Relaxed structures: PbZrO3

Biaxial strain was applied to PbZrO3 in the (100) plane. Positive strain is tensile. The atoms and the rest of the lattice relaxed, so that the only stress is the imposed one.

PbZrO3 (P4mm), unstable to distortion according to a learned potential, relaxed in PBEsol (GPAW):
{"group": "P4mm", "cell": {"a": 4.105, "c": 4.251}, "sites": [["O", "1b", 0.5, 0.5, 0.0253], ["O", "2c", 0, 0.5, 0.4842], ["Pb", "1a", 0, 0, 0.1328], ["Zr", "1b", 0.5, 0.5, 0.5637]]}

PbZrO3 (P4mm), +1.2% biaxial strain in the (100) plane, relaxed in PBEsol (GPAW):
{"group": "Pmm2", "cell": {"a": 4.072, "b": 4.155, "c": 4.302}, "sites": [["O", "1b", 0, 0.5, 0.479], ["O", "1c", 0.5, 0, 0.4865], ["O", "1d", 0.5, 0.5, 0.0213], ["Pb", "1a", 0, 0, 0.1374], ["Zr", "1d", 0.5, 0.5, 0.566]]}

PbZrO3 (P4mm), +2.4% biaxial strain in the (100) plane, relaxed in PBEsol (GPAW):
{"group": "Pmm2", "cell": {"a": 4.039, "b": 4.204, "c": 4.353}, "sites": [["O", "1b", 0, 0.5, 0.4738], ["O", "1c", 0.5, 0, 0.4884], ["O", "1d", 0.5, 0.5, 0.0169], ["Pb", "1a", 0, 0, 0.1423], ["Zr", "1d", 0.5, 0.5, 0.5687]]}

PbZrO3 (P4mm), +3.6% biaxial strain in the (100) plane, relaxed in PBEsol (GPAW):
{"group": "Pmm2", "cell": {"a": 4.007, "b": 4.253, "c": 4.404}, "sites": [["O", "1b", 0, 0.5, 0.469], ["O", "1c", 0.5, 0, 0.4899], ["O", "1d", 0.5, 0.5, 0.0123], ["Pb", "1a", 0, 0, 0.1474], ["Zr", "1d", 0.5, 0.5, 0.5716]]}

PbZrO3 (P4mm), +3.6% biaxial strain in the (100) plane, other dimensions held, relaxed in PBEsol (GPAW):
{"group": "Pmm2", "cell": {"a": 4.105, "b": 4.253, "c": 4.404}, "sites": [["O", "1b", 0, 0.5, 0.4754], ["O", "1c", 0.5, 0, 0.4857], ["O", "1d", 0.5, 0.5, 0.0082], ["Pb", "1a", 0, 0, 0.1532], ["Zr", "1d", 0.5, 0.5, 0.5677]]}
